Relaxed structures: BaFeO3

Shear strain was applied to BaFeO3 between [001] and [110]. The strain is the decrease of the right angle between them, in hundredths of a radian. Only the atoms relaxed in the strained cells.

BaFeO3 (Pm-3m), spin-polarized, relaxed in LDA (VASP):
{"group": "Pm-3m", "cell": {"a": 3.865}, "sites": [["Ba", "1a", 0, 0, 0], ["Fe", "1b", 0.5, 0.5, 0.5], ["O", "3c", 0, 0.5, 0.5]]}

BaFeO3 (Pm-3m), +0.75% shear strain between [001] and [110], spin-polarized, relaxed in LDA (VASP):
{"group": "C2/m", "cell": {"a": 5.467, "b": 5.467, "c": 3.865, "beta": 90.43}, "sites": [["Ba", "2a", 0, 0, 0], ["Fe", "2d", 0, 0.5, 0.5], ["O", "2b", 0, 0.5, 0], ["O", "4f", 0.25, 0.25, 0.5]]}

BaFeO3 (Pm-3m), +1.5% shear strain between [001] and [110], spin-polarized, relaxed in LDA (VASP):
{"group": "C2/m", "cell": {"a": 5.467, "b": 5.467, "c": 3.866, "beta": 90.86}, "sites": [["Ba", "2a", 0, 0, 0], ["Fe", "2d", 0, 0.5, 0.5], ["O", "2b", 0, 0.5, 0], ["O", "4f", 0.25, 0.25, 0.5]]}

BaFeO3 (Pm-3m), +2.25% shear strain between [001] and [110], spin-polarized, relaxed in LDA (VASP):
{"group": "C2/m", "cell": {"a": 5.467, "b": 5.467, "c": 3.866, "beta": 91.29}, "sites": [["Ba", "2a", 0, 0, 0], ["Fe", "2d", 0, 0.5, 0.5], ["O", "2b", 0, 0.5, 0], ["O", "4f", 0.25, 0.25, 0.5]]}
